Relaxed structures: Zr2VN3

In Zr2VN3, every V atom was replaced by Al, Ta or W. Each began in the structure of Zr2VN3, and the atoms and the lattice relaxed within its symmetry.

Zr2VN3 (Immm), spin-polarized, relaxed in r2SCAN (our DFT code):
{"group": "Immm", "cell": {"a": 3.209, "b": 4.495, "c": 9.432}, "sites": [["N", "2a", 0, 0, 0], ["N", "4i", 0, 0, 0.3355], ["V", "2d", 0, 0.5, 0], ["Zr", "4j", 0, 0.5, 0.3366]]}

Zr2VN3 (Immm), spin-polarized, relaxed in r2SCAN-L (VASP):
{"group": "Immm", "cell": {"a": 3.193, "b": 4.503, "c": 9.445}, "sites": [["N", "2a", 0, 0, 0], ["N", "4i", 0, 0, 0.3372], ["V", "2d", 0, 0.5, 0], ["Zr", "4j", 0, 0.5, 0.3366]]}

Zr2VN3 (Immm), spin-polarized, relaxed in HSE06 (our DFT code):
{"group": "Immm", "cell": {"a": 3.196, "b": 4.475, "c": 9.439}, "sites": [["N", "2a", 0, 0, 0], ["N", "4i", 0, 0, 0.3332], ["V", "2d", 0, 0.5, 0], ["Zr", "4j", 0, 0.5, 0.3373]]}

Zr2AlN3 (Immm), relaxed in r2SCAN (our DFT code):
{"group": "Immm", "cell": {"a": 3.074, "b": 4.505, "c": 9.52}, "sites": [["Al", "2d", 0, 0.5, 0], ["N", "2a", 0, 0, 0], ["N", "4i", 0, 0, 0.3547], ["Zr", "4j", 0, 0.5, 0.3342]]}

Zr2AlN3 (Immm), relaxed in PBEsol (our DFT code):
{"group": "Immm", "cell": {"a": 3.065, "b": 4.477, "c": 9.461}, "sites": [["Al", "2d", 0, 0.5, 0], ["N", "2a", 0, 0, 0], ["N", "4i", 0, 0, 0.3536], ["Zr", "4j", 0, 0.5, 0.3338]]}

Zr2AlN3 (Immm), relaxed in r2SCAN-L (VASP):
{"group": "Immm", "cell": {"a": 3.074, "b": 4.509, "c": 9.528}, "sites": [["Al", "2d", 0, 0.5, 0], ["N", "2a", 0, 0, 0], ["N", "4i", 0, 0, 0.3554], ["Zr", "4j", 0, 0.5, 0.3339]]}

Zr2AlN3 (Immm), relaxed in HSE06 (our DFT code):
{"group": "Immm", "cell": {"a": 3.066, "b": 4.479, "c": 9.473}, "sites": [["Al", "2d", 0, 0.5, 0], ["N", "2a", 0, 0, 0], ["N", "4i", 0, 0, 0.3538], ["Zr", "4j", 0, 0.5, 0.3342]]}

Zr2TaN3 (Immm), relaxed in r2SCAN-L (VASP):
{"group": "Immm", "cell": {"a": 3.203, "b": 4.525, "c": 9.598}, "sites": [["N", "2a", 0, 0, 0], ["N", "4i", 0, 0, 0.3375], ["Ta", "2d", 0, 0.5, 0], ["Zr", "4j", 0, 0.5, 0.3345]]}

Zr2WN3 (Immm), unstable to distortion according to a learned potential, relaxed in PBEsol (our DFT code):
{"group": "Immm", "cell": {"a": 3.14, "b": 4.476, "c": 9.471}, "sites": [["N", "2a", 0, 0, 0], ["N", "4i", 0, 0, 0.3365], ["W", "2d", 0, 0.5, 0], ["Zr", "4j", 0, 0.5, 0.337]]}

Zr2WN3 (Immm), unstable to distortion according to a learned potential, relaxed in r2SCAN-L (VASP):
{"group": "Immm", "cell": {"a": 3.166, "b": 4.516, "c": 9.601}, "sites": [["N", "2a", 0, 0, 0], ["N", "4i", 0, 0, 0.3325], ["W", "2d", 0, 0.5, 0], ["Zr", "4j", 0, 0.5, 0.3398]]}

Zr2WN3 (Immm), unstable to distortion according to a learned potential, relaxed in HSE06 (our DFT code):
{"group": "Immm", "cell": {"a": 3.137, "b": 4.49, "c": 9.52}, "sites": [["N", "2a", 0, 0, 0], ["N", "4i", 0, 0, 0.3321], ["W", "2d", 0, 0.5, 0], ["Zr", "4j", 0, 0.5, 0.3404]]}

Zr2TaN3 (Immm), held on the lattice of Zr2VN3, relaxed in r2SCAN (our DFT code):
{"group": "Immm", "cell": {"a": 3.208, "b": 4.495, "c": 9.432}, "sites": [["N", "2a", 0, 0, 0], ["N", "4i", 0, 0, 0.3379], ["Ta", "2d", 0, 0.5, 0], ["Zr", "4j", 0, 0.5, 0.3338]]}

Zr2TaN3 (Immm), held on the lattice of Zr2VN3, relaxed in PBEsol (our DFT code):
{"group": "Immm", "cell": {"a": 3.128, "b": 4.463, "c": 9.333}, "sites": [["N", "2a", 0, 0, 0], ["N", "4i", 0, 0, 0.3384], ["Ta", "2d", 0, 0.5, 0], ["Zr", "4j", 0, 0.5, 0.333]]}

Zr2TaN3 (Immm), held on the lattice of Zr2VN3, relaxed in r2SCAN-L (VASP):
{"group": "Immm", "cell": {"a": 3.193, "b": 4.503, "c": 9.445}, "sites": [["N", "2a", 0, 0, 0], ["N", "4i", 0, 0, 0.3377], ["Ta", "2d", 0, 0.5, 0], ["Zr", "4j", 0, 0.5, 0.3337]]}

Zr2TaN3 (Immm), held on the lattice of Zr2VN3, relaxed in HSE06 (our DFT code):
{"group": "Immm", "cell": {"a": 3.197, "b": 4.476, "c": 9.435}, "sites": [["N", "2a", 0, 0, 0], ["N", "4i", 0, 0, 0.3366], ["Ta", "2d", 0, 0.5, 0], ["Zr", "4j", 0, 0.5, 0.3349]]}
